Relaxed structures: Ge2SiN4

In Ge2SiN4, one Ge atom in 8 was replaced by Al, Sb or Bi. All runs used one cell of 28 atoms, in which the atoms and the lattice relaxed.

Al substituting for Ge in Ge2SiN4 (I-42d), 1 in 8, spin-polarized, relaxed in PBE (VASP):
28
Lattice="-0.0053 0 -6.6574 0 6.7966 0 6.7897 0 0.0054" pbc="T T T"
N 4.818 0.169 -5.982
N 1.962 6.626 -5.979
Ge 5.877 1.708 -5.843
Ge 0.924 5.113 -5.823
N 1.963 3.564 -5.657
N 4.812 3.233 -5.645
Si 3.373 6.788 -4.989
N 0.16 1.43 -4.333
N 6.607 5.364 -4.335
Ge 1.694 2.479 -4.16
Ge 5.089 4.31 -4.157
N 3.228 1.43 -3.986
N 3.571 5.364 -3.978
Si 0.015 6.788 -3.33
N 5.366 3.233 -2.669
N 1.425 3.564 -2.662
Ge 4.301 1.708 -2.471
Ge 2.464 5.113 -2.496
N 5.36 0.169 -2.331
N 1.427 6.626 -2.34
Si 6.783 3.384 -1.646
N 3.242 1.967 -0.989
N 3.561 4.833 -0.998
Al 1.697 0.915 -0.831
Ge 5.092 5.892 -0.828
N 0.152 1.967 -0.672
N 6.622 4.833 -0.658
Si 3.4 3.384 -0.011

Sb substituting for Ge in Ge2SiN4 (I-42d), 1 in 8, spin-polarized, relaxed in PBE (VASP):
28
Lattice="-0.0077 0 -6.6858 0 6.904 0 6.8863 0 0.0079" pbc="T T T"
Si 3.488 3.51 -6.676
N 4.849 0.174 -5.979
N 2 6.62 -5.883
Ge 5.85 1.762 -5.818
Ge 0.914 5.113 -5.838
N 1.989 3.563 -5.713
N 4.855 3.322 -5.621
Si 3.44 6.867 -4.935
N 0.156 1.435 -4.385
N 6.687 5.427 -4.378
Ge 1.717 2.482 -4.177
Ge 5.16 4.407 -4.173
N 3.278 1.435 -3.969
N 3.633 5.427 -3.968
Si 6.88 6.867 -3.41
N 5.465 3.322 -2.724
N 1.444 3.563 -2.64
Ge 4.47 1.762 -2.527
Ge 2.519 5.113 -2.515
N 1.433 6.62 -2.471
N 5.47 0.174 -2.367
Si 6.831 3.51 -1.67
N 3.513 2.087 -0.987
N 3.619 4.949 -0.995
Sb 1.721 0.988 -0.834
Ge 5.164 6.026 -0.83
N 6.815 2.087 -0.672
N 6.708 4.949 -0.665

Bi substituting for Ge in Ge2SiN4 (I-42d), 1 in 8, spin-polarized, relaxed in PBE (VASP):
28
Lattice="-0.0168 0 -6.7219 0 6.9535 0 6.8862 0 0.0172" pbc="T T T"
Si 3.479 3.558 -6.707
N 4.822 0.193 -6.01
Ge 0.902 5.125 -5.857
Ge 5.822 1.787 -5.841
N 1.992 6.611 -5.809
N 1.983 3.578 -5.733
N 4.834 3.351 -5.639
Si 3.44 6.9 -4.92
N 0.14 1.44 -4.424
N 6.648 5.461 -4.419
Ge 1.711 2.484 -4.197
Ge 5.154 4.423 -4.188
N 3.282 1.44 -3.97
N 3.66 5.461 -3.958
Si 6.868 6.9 -3.456
N 5.475 3.351 -2.738
N 1.439 3.578 -2.661
N 1.43 6.611 -2.585
Ge 4.486 1.787 -2.536
Ge 2.52 5.125 -2.537
N 5.486 0.193 -2.367
Si 6.829 3.558 -1.67
N 3.544 2.164 -1.007
N 3.607 5.008 -0.99
Bi 1.719 0.957 -0.836
Ge 5.163 6.087 -0.827
N 6.718 5.008 -0.665
N 6.781 2.164 -0.648
